Relaxed structures: GeBi2Sb2Te7

In GeBi2Sb2Te7, every Bi atom was replaced by Sc, Ga or In. Each began in the structure of GeBi2Sb2Te7, and the atoms and the lattice relaxed within its symmetry.

GeIn2Sb2Te7 (P3m1), relaxed in rev-vdW-DF2 (VASP):
{"group": "P3m1", "cell": {"a": 4.303, "c": 23.207}, "sites": [["Ge", "1a", 0, 0, 0.5013], ["In", "1b", "1/3", "2/3", 0.6585], ["In", "1c", "2/3", "1/3", 0.0848], ["Sb", "1b", "1/3", "2/3", 0.9162], ["Sb", "1c", "2/3", "1/3", 0.3429], ["Te", "1a", 0, 0, 0.0027], ["Te", "1a", 0, 0, 0.2692], ["Te", "1a", 0, 0, 0.7246], ["Te", "1b", "1/3", "2/3", 0.1512], ["Te", "1b", "1/3", "2/3", 0.4312], ["Te", "1c", "2/3", "1/3", 0.5749], ["Te", "1c", "2/3", "1/3", 0.8426]]}

GeIn2Sb2Te7 (P3m1), held on the lattice of GeBi2Sb2Te7, relaxed in rev-vdW-DF2 (VASP):
{"group": "P3m1", "cell": {"a": 4.347, "c": 23.831}, "sites": [["Ge", "1a", 0, 0, 0.5013], ["In", "1b", "1/3", "2/3", 0.656], ["In", "1c", "2/3", "1/3", 0.0836], ["Sb", "1b", "1/3", "2/3", 0.918], ["Sb", "1c", "2/3", "1/3", 0.3461], ["Te", "1a", 0, 0, 0.0022], ["Te", "1a", 0, 0, 0.2748], ["Te", "1a", 0, 0, 0.7193], ["Te", "1b", "1/3", "2/3", 0.1473], ["Te", "1b", "1/3", "2/3", 0.4319], ["Te", "1c", "2/3", "1/3", 0.5728], ["Te", "1c", "2/3", "1/3", 0.8468]]}
